Co2Pt5Ni3 (C2/m)

The starting structure is a calculated one from the Alexandria database (agm005592618).

How was it computed?
VASP relaxed the cell in PBEsol, with PBE PAW potentials (Co, Ni, Pt), a 450 eV cutoff, Gaussian smearing of 0.1 eV. That geometry also served for r2SCAN (VASP) and r2SCAN-L (VASP). A copy was also relaxed with the machine-learned potential PET-OMat-S.

Computing times, on virtual CPUs of a shared AMD EPYC server
Method | k-points | One run
PBEsol (VASP) | 10×10×4 | not given
r2SCAN (VASP) | 10×10×4 | not given
r2SCAN-L (VASP) | 10×10×4 | not given
PET-OMat-S | n/a | under 1 s on 1 CPU
PBEsol+DMFT (w2dynamics) | 10×10×4 | 13 min on 16 CPUs
One run is the wall time to compute the 10-atom cell from scratch, at fixed geometry with those k-points, plus any analysis of its bands, orbitals and charges, which differs between methods. DMFT's k-points and times are for primitive cells, which can have fewer atoms, and one run covers its bands and all the iterations of its loop.

r2SCAN-L is an orbital-free form of r2SCAN, which takes the density's Laplacian in place of the kinetic energy density. The density of states is a broadened average over interpolated bands, and can be 20% or more from the value at the Fermi level itself. The spins were started parallel, and another order may lie lower. The k-mesh alone can make changes of about 3% in the density of states, so its trend here is hardly resolved.

Where are the atoms?
Monoclinic, C2/m (No. 12), with a = 8.145 Å, b = 3.781 Å, c = 8.371 Å, β = 92.2°
Co 4i (0.400, 0, 0.200)
Ni 2a (0, 0, 0), 4i (0.198, 0, 0.601)
Pt 2d (0, 1/2, 1/2), 4i (0.100, 0, 0.299), 4i (0.700, 0, 0.100)

What does the calculation predict?
Property | Method and value
Formation energy (eV/atom) | PBEsol gives −0.088, PET-OMat-S gives −0.098
Spin moment per atom (μB) | PBEsol gives 0.78, r2SCAN gives 0.87, r2SCAN-L gives 0.80
Volume per atom (Å³) | PBEsol gives 12.88, PET-OMat-S gives 13.37
Bulk modulus (GPa) | PET-OMat-S gives 196
Density of states at E_F (states/eV per atom) | PBEsol gives 1.27, r2SCAN gives 0.86, r2SCAN-L gives 1.06

It has no band gap in PBEsol, and the states at the Fermi level are mainly Ni d, Co d and Pt d. Dynamical mean-field theory (PBEsol+DMFT in w2dynamics; U = 7.3 eV and J = 0.88 eV on Co d; U = 8.5 eV and J = 0.93 eV on Ni d) describes the paramagnet at 600 K. Such results depend on U and J. The paramagnet is a metal whose quasiparticles are damped, so its mass enhancement is rough. It has a mass enhancement of 2.3 and unscreened d moments of up to 1.4 μB.

What is known of its stability?
At 0 K, PET-OMat-S finds no imaginary vibration in a supercell of 80 atoms.